Relaxed structures: Bi3InSe6

In Bi3InSe6, one Bi atom in 9 (site 2 of 3) was replaced by Si or Ti. All runs used one cell of 30 atoms, in which the atoms and the lattice relaxed.

Bi3InSe6 (Cm), relaxed in rVV10:
{"group": "Cm", "cell": {"a": 7.242, "b": 4.197, "c": 19.261, "beta": 96.91}, "sites": [["Bi", "2a", 0.0001, 0, 0.9989], ["Bi", "2a", 0.3968, 0.5, 0.6962], ["Bi", "2a", 0.4979, 0, 0.4893], ["In", "2a", 0.4026, 0, 0.198], ["Se", "2a", 0.0901, 0.5, 0.7806], ["Se", "2a", 0.0908, 0, 0.2664], ["Se", "2a", 0.1967, 0.5, 0.1036], ["Se", "2a", 0.1978, 0, 0.5935], ["Se", "2a", 0.3049, 0, 0.9155], ["Se", "2a", 0.305, 0.5, 0.4057]]}

Si substituting for Bi (site 2 of 3) in Bi3InSe6 (Cm), 1 in 9, spin-polarized, relaxed in rVV10:
30
Lattice="6.2254 -3.5943 0.0171 6.2343 3.6096 0.0086 -2.0363 1.1756 19.1694" pbc="T T T"
Se 4.158 -2.401 2.003
Se 2.041 1.197 1.984
Se 6.218 1.244 1.993
In 2.09 -1.207 3.797
In 6.252 -1.223 3.817
In 4.194 2.4 3.809
Se 0.025 -0.015 5.148
Se 4.173 -0.005 5.121
Se 8.325 -0.002 5.129
Se 4.178 -2.412 7.828
Se 2.11 1.188 7.799
Se 6.261 1.188 7.808
Bi 2.08 -1.201 9.422
Bi 6.271 -1.195 9.43
Bi 4.18 2.371 9.421
Se -0.006 0.004 11.437
Se 4.172 -0.034 11.441
Se 8.35 0.013 11.45
Bi 2.091 1.195 13.222
Bi 6.244 1.201 13.231
Si 4.164 -2.404 13.739
Se 2.305 -1.331 14.843
Se 6.017 -1.327 14.85
Se 4.167 2.657 14.841
Se 0.072 -0.042 17.533
Se 4.194 0.023 17.541
Se 8.312 -0.034 17.549
Bi -2.029 1.172 19.117
Bi 2.123 1.178 19.157
Bi 6.276 1.182 19.166

Si substituting for Bi (site 2 of 3) in Bi3InSe6 (Cm), 1 in 9, spin-polarized, relaxed in r2SCAN+D3(BJ):
30
Lattice="6.0948 -3.5188 0.0055 6.098 3.5243 0.0028 -2.0208 1.1667 19.4157" pbc="T T T"
Bi 0.005 -0.003 0.01
Bi 4.068 0.001 0.034
Bi 8.132 0.001 0.037
Se 4.073 -2.351 2.022
Se 2.017 1.168 2.013
Se 6.095 1.193 2.016
In 2.035 -1.175 3.786
In 6.104 -1.184 3.792
In 4.081 2.349 3.79
Se 0.011 -0.006 5.087
Se 4.071 0 5.07
Se 8.134 -0.001 5.073
Se 4.069 -2.349 7.996
Se 2.041 1.171 7.995
Se 6.104 1.171 7.998
Bi 2.027 -1.17 9.578
Bi 6.111 -1.168 9.581
Bi 4.071 2.335 9.579
Se -0.003 0.002 11.558
Se 4.068 -0.007 11.559
Se 8.138 0.005 11.562
Bi 2.033 1.174 13.305
Bi 6.098 1.177 13.308
Si 4.065 -2.347 13.98
Se 4.066 2.575 14.95
Se 2.226 -1.285 14.95
Se 5.901 -1.284 14.953
Se 0.031 -0.018 17.864
Se 4.078 0.017 17.866
Se 8.123 -0.016 17.868

Ti substituting for Bi (site 2 of 3) in Bi3InSe6 (Cm), 1 in 9, spin-polarized, relaxed in rVV10:
30
Lattice="6.2445 -3.6053 -0.0003 6.2424 3.6016 -0.0001 -2.0827 1.2024 18.9882" pbc="T T T"
Se 4.167 -2.406 1.969
Se 2.07 1.195 1.968
Se 6.242 1.211 1.968
In 2.083 -1.202 3.755
In 6.247 -1.21 3.763
In 4.169 2.402 3.763
Se 0.009 -0.005 5.101
Se 4.165 -0.004 5.09
Se 8.328 -0.003 5.09
Se 4.17 -2.408 7.773
Se 2.08 1.202 7.754
Se 6.242 1.2 7.754
Bi 2.079 -1.201 9.357
Bi 6.255 -1.201 9.363
Bi 4.166 2.391 9.363
Se 4.158 -0.184 11.419
Se -0.149 0.086 11.42
Se 8.481 0.093 11.419
Ti 4.161 -2.402 13.046
Bi 2.071 1.196 13.272
Bi 6.242 1.21 13.272
Se 2.319 -1.339 14.629
Se 5.986 -1.344 14.614
Se 4.155 2.695 14.614
Se 0.009 -0.005 17.338
Se 4.159 0.018 17.332
Se 8.306 -0.01 17.332
Bi 4.159 -2.401 18.916
Bi 2.08 1.202 18.937
Bi 6.242 1.199 18.937

Ti substituting for Bi (site 2 of 3) in Bi3InSe6 (Cm), 1 in 9, spin-polarized, relaxed in r2SCAN+D3(BJ):
30
Lattice="6.0888 -3.5154 0.0092 6.097 3.5296 0.0046 -2.0091 1.16 19.2172" pbc="T T T"
Se 4.061 -2.344 1.99
Se 2.02 1.175 1.988
Se 6.09 1.193 1.992
In 2.03 -1.172 3.747
In 6.096 -1.174 3.756
In 4.073 2.352 3.752
Se 0.003 -0.002 5.049
Se 4.062 0.003 5.041
Se 8.126 0.01 5.045
Se 2.045 1.178 7.944
Se 6.099 1.17 7.949
Se 4.065 -2.347 7.979
Bi 2.032 -1.173 9.532
Bi 6.106 -1.164 9.541
Bi 4.07 2.339 9.536
Se 4.074 -0.144 11.538
Se 8.259 0.073 11.542
Se -0.147 0.085 11.551
Ti 4.079 -2.355 13.172
Bi 2.06 1.17 13.412
Bi 6.114 1.16 13.417
Se 2.28 -1.317 14.744
Se 4.078 2.574 14.749
Se 5.907 -1.289 14.754
Se 0.036 -0.021 17.631
Se 4.085 0.004 17.636
Se 8.136 -0.01 17.641
Bi 4.081 -2.356 19.201
Bi 2.055 1.163 19.213
Bi 6.118 1.168 19.218
